Relaxed structures: Ag2FeSnS4

In Ag2FeSnS4, every Ag atom was replaced by Na or Cu. Each began in the structure of Ag2FeSnS4, and the atoms and the lattice relaxed within its symmetry.

Na2FeSnS4 (Fmm2), held on the lattice of Ag2FeSnS4, spin-polarized, relaxed in PBEsol (VASP):
{"group": "Fmm2", "cell": {"a": 7.759, "b": 7.76, "c": 11.591}, "sites": [["Fe", "4a", 0, 0, 0.0004], ["Na", "8b", 0.25, 0.25, 0.25], ["S", "8c", 0, 0.2348, 0.8916], ["S", "8d", 0.2355, 0, 0.1084], ["Sn", "4a", 0, 0, 0.4996]]}
